Crystal record: Mg4Ta2Pd3Pt3 (P4/mmm)

Mg4Ta2Pd3Pt3 was modelled from Mg2TaPt3 (P4/mmm) by making a 1 + 1 superlattice of Pt and Pd (110) planes.

r2SCAN: meta-GGA DFT (our DFT code), gave the structure
HSE06: hybrid DFT (our DFT code), relaxed for itself
PET-MAD-S 1.6: machine-learned potential, relaxed for itself

Computing times, on virtual CPUs of a shared AMD EPYC server
Method | k-points | One run
r2SCAN (our DFT code) | 8×8×3 | 51 s on 1 CPU
r2SCAN (VASP) | 8×8×3 | not given
TM (VASP) | 8×8×3 | not given
r2SCAN+SOC (our DFT code) | 8×8×3 | 68 s on 2 CPUs
HSE06 (our DFT code) | 8×8×3 | 48 s on 8 CPUs
PET-MAD-S 1.6 | n/a | under 1 s on 1 CPU
One run is the wall time to compute the 12-atom cell from scratch, at fixed geometry with those k-points, plus any analysis of its bands, orbitals and charges, which differs between methods.

HSE06 tends to make a metal's bands too wide and its moments too large, so a GGA is often nearer to measurement. The density of states is a broadened average over interpolated bands, and can be 20% or more from the value at the Fermi level itself.

Method | Formation energy (eV/atom) | Volume per atom (Å³) | Bulk modulus (GPa) | Density of states within 0.4 eV of E_F (states/eV per atom)
r2SCAN | −0.696 | 15.74 | n/a | 0.42
HSE06 | −0.785 | 15.73 | n/a | 0.35
PET-MAD-S 1.6 | −0.698 | 15.83 | 123 | n/a

It has no band gap in r2SCAN. It has none in HSE06 either. The force field EAM has no result, as it relaxes the crystal to another structure.

At 0 K, PET-MAD-S 1.6 finds no imaginary vibration in a supercell of 48 atoms.

data_Mg4Ta2Pd3Pt3
_symmetry_space_group_name_H-M 'P4/mmm'
_symmetry_Int_Tables_number 123
_cell_length_a 4.149
_cell_length_b 4.149
_cell_length_c 10.971
_cell_angle_alpha 90
_cell_angle_beta 90
_cell_angle_gamma 90
loop_
_atom_site_label
_atom_site_fract_x
_atom_site_fract_y
_atom_site_fract_z
Mg1 0 0.5 0.3396
Ta1 0 0.5 0
Pd1 0.5 0.5 0.5
Pt1 0 0 0.5
Pd2 0.5 0.5 0.1763
Pt2 0 0 0.1679